Relaxed structures: Mo

In pure Mo, a fraction x of the Mo atoms was replaced by Ta. Every composition used one cell of 2 atoms, and the atoms and the lattice relaxed.

TaMo (Pm-3m), relaxed in SCAN (GPAW):
{"group": "Pm-3m", "cell": {"a": 3.202}, "sites": [["Mo", "1b", 0.5, 0.5, 0.5], ["Ta", "1a", 0, 0, 0]]}
